Relaxed structures: LuVO3

Films of LuVO3 with (100) faces were cut to different thicknesses. Each has the bulk's composition, and bare surfaces. The in-plane lattice was held at the bulk's, and all atoms relaxed.

LuVO3 (Pnma), spin-polarized, relaxed in HSE06:
{"group": "Pnma", "cell": {"a": 5.618, "b": 7.486, "c": 5.2}, "sites": [["Lu", "4c", 0.0719, 0.25, 0.4785], ["O", "4c", 0.0486, 0.75, 0.1218], ["O", "8d", 0.1874, 0.5606, 0.6929], ["V", "4a", 0, 0, 0]]}

The (100) surface of LuVO3 (Pnma), 5.5 Å film, spin-polarized, relaxed in HSE06:
20
Lattice="7.489 0 0 0 5.2004 0 0 0 17.9249" pbc="T T F"
O 3.891 3.49 6.684
O 7.343 3.49 6.684
O 5.617 0.604 7.312
Lu 1.872 2.749 7.318
V 3.842 5.115 7.618
V 7.391 5.115 7.618
Lu 5.617 2.712 7.855
O 1.872 4.731 7.892
O 0.459 1.598 8.598
O 3.285 1.598 8.598
O 4.204 4.199 9.327
O 7.03 4.199 9.327
O 5.617 2.131 10.033
Lu 1.872 0.111 10.07
V 0.098 2.515 10.307
V 3.647 2.515 10.307
Lu 5.617 0.149 10.607
O 1.872 3.204 10.613
O 0.146 0.89 11.241
O 3.598 0.89 11.241

The (100) surface of LuVO3 (Pnma), 5.5 Å film, spin-polarized, relaxed in PBEsol:
20
Lattice="7.4777 0 0 0 5.1323 0 0 0 17.9249" pbc="T T F"
O 3.885 3.468 6.675
O 7.332 3.468 6.675
O 5.608 0.545 7.325
Lu 1.869 2.695 7.252
V 3.829 5.051 7.662
V 7.387 5.051 7.662
Lu 5.608 2.668 7.807
O 1.869 4.621 7.979
O 0.455 1.613 8.588
O 3.283 1.613 8.588
O 4.194 4.18 9.337
O 7.022 4.18 9.337
O 5.608 2.055 9.946
Lu 1.869 0.102 10.118
V 0.09 2.484 10.263
V 3.648 2.484 10.263
O 1.869 3.111 10.6
Lu 5.608 0.129 10.673
O 0.146 0.902 11.25
O 3.593 0.902 11.25

The (100) surface of LuVO3 (Pnma), 5.5 Å film, spin-polarized, relaxed in r2SCAN:
20
Lattice="7.4721 0 0 0 5.18 0 0 0 17.9249" pbc="T T F"
O 3.889 3.477 6.674
O 7.319 3.477 6.674
O 5.604 0.613 7.273
Lu 1.868 2.721 7.292
V 3.838 5.096 7.609
V 7.37 5.096 7.609
Lu 5.604 2.7 7.859
O 1.868 4.685 7.916
O 0.462 1.608 8.599
O 3.274 1.608 8.599
O 4.198 4.198 9.326
O 7.01 4.198 9.326
O 5.604 2.095 10.009
Lu 1.868 0.11 10.066
V 0.102 2.506 10.316
V 3.634 2.506 10.316
Lu 5.604 0.131 10.633
O 1.868 3.203 10.652
O 0.153 0.887 11.251
O 3.583 0.887 11.251

The (100) surface of LuVO3 (Pnma), 8.3 Å film, spin-polarized, relaxed in HSE06:
30
Lattice="7.489 0 0 0 5.2004 0 0 0 20.6953" pbc="T T F"
O 3.912 3.388 6.7
O 7.322 3.388 6.7
O 5.617 0.537 7.213
Lu 1.872 2.659 7.344
V 3.864 5.039 7.562
V 7.37 5.039 7.562
O 1.872 4.701 7.762
Lu 5.617 2.578 7.878
O 0.45 1.527 8.628
O 3.294 1.527 8.628
O 4.196 4.194 9.309
O 7.038 4.194 9.309
Lu 1.872 0.153 9.91
O 5.617 1.956 10.087
V 0 2.6 10.348
V 3.745 2.6 10.348
O 1.872 3.245 10.608
Lu 5.617 5.047 10.785
O 0.451 1.007 11.386
O 3.293 1.007 11.386
O 4.195 3.673 12.067
O 7.039 3.673 12.067
Lu 1.872 2.623 12.817
O 5.617 0.499 12.933
V 0.119 0.161 13.133
V 3.625 0.161 13.133
Lu 5.617 2.541 13.352
O 1.872 4.663 13.482
O 0.167 1.812 13.995
O 3.577 1.812 13.995

The (100) surface of LuVO3 (Pnma), 8.3 Å film, spin-polarized, relaxed in PBEsol:
30
Lattice="7.4777 0 0 0 5.1323 0 0 0 20.6953" pbc="T T F"
O 3.912 3.312 6.711
O 7.305 3.312 6.711
O 5.608 0.446 7.239
Lu 1.869 2.571 7.317
V 3.851 4.949 7.6
V 7.366 4.949 7.6
O 1.869 4.627 7.744
Lu 5.608 2.515 7.864
O 0.455 1.525 8.675
O 3.284 1.525 8.675
O 4.178 4.164 9.313
O 7.039 4.164 9.313
Lu 1.869 0.145 9.897
O 5.608 1.923 10.058
V 0 2.566 10.348
V 3.739 2.566 10.348
O 1.869 3.209 10.638
Lu 5.608 4.988 10.799
O 0.439 0.969 11.382
O 3.3 0.969 11.382
O 4.194 3.607 12.02
O 7.023 3.607 12.02
Lu 1.869 2.617 12.832
O 5.608 0.506 12.951
V 0.112 0.183 13.095
V 3.627 0.183 13.095
Lu 5.608 2.562 13.378
O 1.869 4.686 13.456
O 0.173 1.821 13.984
O 3.566 1.821 13.984

The (100) surface of LuVO3 (Pnma), 8.3 Å film, spin-polarized, relaxed in r2SCAN:
30
Lattice="7.4721 0 0 0 5.18 0 0 0 20.6953" pbc="T T F"
O 3.916 3.357 6.687
O 7.292 3.357 6.687
O 5.604 0.526 7.181
Lu 1.868 2.609 7.311
V 3.859 5 7.55
V 7.349 5 7.55
O 1.868 4.641 7.77
Lu 5.604 2.545 7.879
O 0.454 1.521 8.622
O 3.282 1.521 8.622
O 4.184 4.19 9.312
O 7.025 4.19 9.312
Lu 1.868 0.148 9.895
O 5.604 1.937 10.065
V 0 2.59 10.348
V 3.736 2.59 10.348
O 1.868 3.243 10.63
Lu 5.604 5.032 10.8
O 0.448 0.99 11.383
O 3.288 0.99 11.383
O 4.19 3.658 12.073
O 7.018 3.658 12.073
Lu 1.868 2.635 12.816
O 5.604 0.539 12.926
V 0.123 0.18 13.145
V 3.613 0.18 13.145
Lu 5.604 2.571 13.385
O 1.868 4.654 13.514
O 0.18 1.823 14.008
O 3.556 1.823 14.008

The (100) surface of LuVO3 (Pnma), 11.1 Å film, spin-polarized, relaxed in HSE06:
40
Lattice="7.489 0 0 0 5.2004 0 0 0 23.4656" pbc="T T F"
O 3.907 3.429 6.686
O 7.327 3.429 6.686
O 5.617 0.568 7.191
Lu 1.872 2.701 7.336
V 3.862 5.08 7.557
V 7.372 5.08 7.557
Lu 5.617 2.613 7.829
O 1.872 4.739 7.76
O 0.448 1.562 8.607
O 3.296 1.562 8.607
O 4.196 4.25 9.314
O 7.037 4.25 9.314
Lu 1.872 0.19 9.914
O 5.617 1.988 10.016
V 3.763 2.627 10.314
V 7.47 2.627 10.314
O 1.872 3.266 10.543
Lu 5.617 5.129 10.776
O 0.456 1.056 11.402
O 3.289 1.056 11.402
O 4.2 3.656 12.063
O 7.033 3.656 12.063
Lu 1.872 2.529 12.69
O 5.617 0.666 12.922
V 0.019 0.027 13.151
V 3.726 0.027 13.151
O 1.872 4.588 13.449
Lu 5.617 2.79 13.552
O 0.452 1.65 14.152
O 3.293 1.65 14.152
O 4.193 4.162 14.859
O 7.041 4.162 14.859
Lu 1.872 0.013 15.637
O 5.617 2.139 15.706
V 0.117 2.48 15.908
V 3.627 2.48 15.908
Lu 5.617 0.101 16.13
O 1.872 3.169 16.275
O 0.162 0.829 16.78
O 3.582 0.829 16.78

The (100) surface of LuVO3 (Pnma), 11.1 Å film, spin-polarized, relaxed in PBEsol:
40
Lattice="7.4777 0 0 0 5.1323 0 0 0 23.4656" pbc="T T F"
O 3.898 3.351 6.715
O 7.318 3.351 6.715
O 5.608 0.466 7.242
Lu 1.869 2.633 7.335
V 3.842 4.998 7.623
V 7.375 4.998 7.623
O 1.869 4.706 7.729
Lu 5.608 2.552 7.805
O 0.455 1.574 8.685
O 3.284 1.574 8.685
O 4.171 4.25 9.346
O 7.046 4.25 9.346
Lu 1.869 0.203 9.925
O 5.608 1.97 9.993
V 3.768 2.599 10.324
V 7.449 2.599 10.324
O 1.869 3.235 10.533
Lu 5.608 5.084 10.813
O 0.449 1.03 11.437
O 3.29 1.03 11.437
O 4.188 3.597 12.028
O 7.029 3.597 12.028
Lu 1.869 2.518 12.652
O 5.608 0.668 12.932
V 0.029 0.033 13.142
V 3.71 0.033 13.142
Lu 5.608 2.77 13.541
O 1.869 4.537 13.473
O 0.432 1.684 14.12
O 3.307 1.684 14.12
O 4.193 4.14 14.78
O 7.023 4.14 14.78
O 5.608 2.14 15.737
Lu 1.869 5.118 15.661
V 0.103 2.432 15.842
V 3.636 2.432 15.842
Lu 5.608 0.067 16.131
O 1.869 3.032 16.224
O 0.16 0.785 16.75
O 3.579 0.785 16.75

The (100) surface of LuVO3 (Pnma), 11.1 Å film, spin-polarized, relaxed in r2SCAN:
40
Lattice="7.4721 0 0 0 5.18 0 0 0 23.4656" pbc="T T F"
O 3.911 3.408 6.67
O 7.297 3.408 6.67
O 5.604 0.57 7.156
Lu 1.868 2.663 7.301
V 3.858 5.051 7.544
V 7.351 5.051 7.544
Lu 5.604 2.592 7.829
O 1.868 4.694 7.759
O 0.452 1.566 8.6
O 3.284 1.566 8.6
O 4.186 4.254 9.312
O 7.022 4.254 9.312
Lu 1.868 0.193 9.897
O 5.604 1.974 10
V 3.756 2.624 10.312
V 7.452 2.624 10.312
O 1.868 3.274 10.556
Lu 5.604 5.116 10.788
O 0.456 1.049 11.398
O 3.28 1.049 11.398
O 4.192 3.639 12.068
O 7.016 3.639 12.068
Lu 1.868 2.526 12.677
O 5.604 0.684 12.909
V 0.02 0.034 13.154
V 3.716 0.034 13.154
O 1.868 4.564 13.465
Lu 5.604 2.783 13.568
O 0.45 1.664 14.153
O 3.286 1.664 14.153
O 4.188 4.156 14.866
O 7.02 4.156 14.866
Lu 1.868 0.002 15.636
O 5.604 2.104 15.706
V 0.122 2.461 15.922
V 3.614 2.461 15.922
Lu 5.604 0.073 16.164
O 1.868 3.16 16.31
O 0.175 0.818 16.795
O 3.561 0.818 16.795
